Relaxed structures: PtAuAg2

In PtAuAg2, a fraction x of the Ag atoms was replaced by Mg. Every composition used one cell of 16 atoms with 8 of these sites, and the atoms and the lattice relaxed.

Pt4Au4MgAg7 (R3m), relaxed in PBEsol (Quantum ESPRESSO):
{"group": "R3m", "cell": {"a": 5.646, "c": 28.078}, "sites": [["Ag", "3a", 0, 0, 0.7489], ["Ag", "9b", 0.0002, 0.5001, 0.2509], ["Ag", "9b", 0.0003, 0.5002, 0.7486], ["Au", "3a", 0, 0, 0.4995], ["Au", "9b", 0.1673, 0.3345, 0.8341], ["Mg", "3a", 0, 0, 0.254], ["Pt", "3a", 0, 0, 0.9995], ["Pt", "9b", 0, 0.5, 0.9991]]}

PtAuMgAg (P2/m), relaxed in r2SCAN (VASP):
{"group": "P2/m", "cell": {"a": 4.926, "b": 2.975, "c": 9.263, "beta": 101.01}, "sites": [["Ag", "2n", 0.248, 0.5, 0.2474], ["Au", "1f", 0, 0.5, 0.5], ["Au", "1g", 0.5, 0, 0.5], ["Mg", "2m", 0.2557, 0, 0.763], ["Pt", "1a", 0, 0, 0], ["Pt", "1e", 0.5, 0.5, 0]]}

PtAuMgAg (P2/m), relaxed in PBEsol (Quantum ESPRESSO):
{"group": "P2/m", "cell": {"a": 4.88, "b": 2.931, "c": 9.252, "beta": 100.6}, "sites": [["Ag", "2n", 0.2475, 0.5, 0.2475], ["Au", "1f", 0, 0.5, 0.5], ["Au", "1g", 0.5, 0, 0.5], ["Mg", "2m", 0.2556, 0, 0.7611], ["Pt", "1a", 0, 0, 0], ["Pt", "1e", 0.5, 0.5, 0]]}

Pt2Au2Mg3Ag (R-3m), relaxed in PBEsol (Quantum ESPRESSO):
{"group": "R-3m", "cell": {"a": 5.849, "c": 26.657}, "sites": [["Ag", "6c", 0, 0, 0.2492], ["Au", "3a", 0, 0, 0], ["Au", "9e", 0, 0.5, 0], ["Mg", "18h", 0.0003, 0.5001, 0.2465], ["Pt", "3b", 0, 0, 0.5], ["Pt", "9d", 0, 0.5, 0.5]]}

PtAuMg2 (R-3m), relaxed in r2SCAN (VASP):
{"group": "R-3m", "cell": {"a": 3.034, "c": 25.717}, "sites": [["Au", "3b", 0, 0, 0.5], ["Mg", "6c", 0, 0, 0.2536], ["Pt", "3a", 0, 0, 0]]}

PtAuMg2 (R-3m), relaxed in PBEsol (Quantum ESPRESSO):
{"group": "R-3m", "cell": {"a": 2.994, "c": 25.938}, "sites": [["Au", "3b", 0, 0, 0.5], ["Mg", "6c", 0, 0, 0.2533], ["Pt", "3a", 0, 0, 0]]}
